Trigonal Ca2Rh3Cd from first principles

This crystal was modelled from Ca2Rh3Zn (R-3m) by replacing Zn by Cd.

Method
We optimised the atoms and lattice with plane-wave r2SCAN in our DFT code, keeping the symmetry. We then ran PBEsol+SOC (VASP) on the result. For comparison we relaxed it with the hybrid HSE06 (our DFT code) and PBEsol (our DFT code).

Computing times, on virtual CPUs of a shared AMD EPYC server
Method | k-points | One run
r2SCAN (our DFT code) | 9×9×9 | 50 s on 1 CPU
PBEsol (our DFT code) | 9×9×9 | 35 s on 1 CPU
PBEsol+SOC (VASP) | 9×9×9 | not given
r2SCAN+D3(BJ) (our DFT code) | 9×9×9 | 30 s on 1 CPU
HSE06 (our DFT code) | 7×7×7 | 34 s on 6 CPUs
One run is the wall time to compute the 6-atom cell from scratch, at fixed geometry with those k-points, plus any analysis of its bands, orbitals and charges, which differs between methods.

HSE06 tends to make a metal's bands too wide and its moments too large, so a GGA is often nearer to measurement. The density of states is a broadened average over interpolated bands, and can be 20% or more from the value at the Fermi level itself.

Structure
The crystal is trigonal (R-3m). Its primitive cell in JSON:
{"lattice_angstrom": [[2.7332, 1.578, 4.3852], [-2.7332, 1.578, 4.3852], [0.0, -3.1561, 4.3852]], "species": ["Ca", "Ca", "Cd", "Rh", "Rh", "Rh"], "fractional": [[0.3785, 0.3785, 0.3785], [0.6215, 0.6215, 0.6215], [0.0, 0.0, 0.0], [0.0, 0.0, 0.5], [0.5, 0.0, 0.0], [0.0, 0.5, 0.0]]}

Properties
Property | r2SCAN | HSE06 | PBEsol | PBEsol+SOC
Formation energy (eV/atom) | −0.406 | −0.422 | −0.346 | n/a
Volume per atom (Å³) | 18.91 | 18.98 | 18.51 | n/a
Bulk modulus (GPa) | n/a | 105 | 113 | n/a
Density of states at E_F (states/eV per atom) | 0.81 | 0.40 | 0.93 | 0.90
Shear modulus (GPa) | n/a | 42 | 43 | n/a
Debye temperature from elasticity (K) | n/a | 301 | 303 | n/a
Highest phonon at Γ (cm⁻¹) | 250 | 249 | 258 | n/a

It has no band gap in r2SCAN, and the states at the Fermi level are mainly Rh d. It has none in HSE06 either.

Stability
At 0 K, r2SCAN finds no imaginary vibration at the zone centre.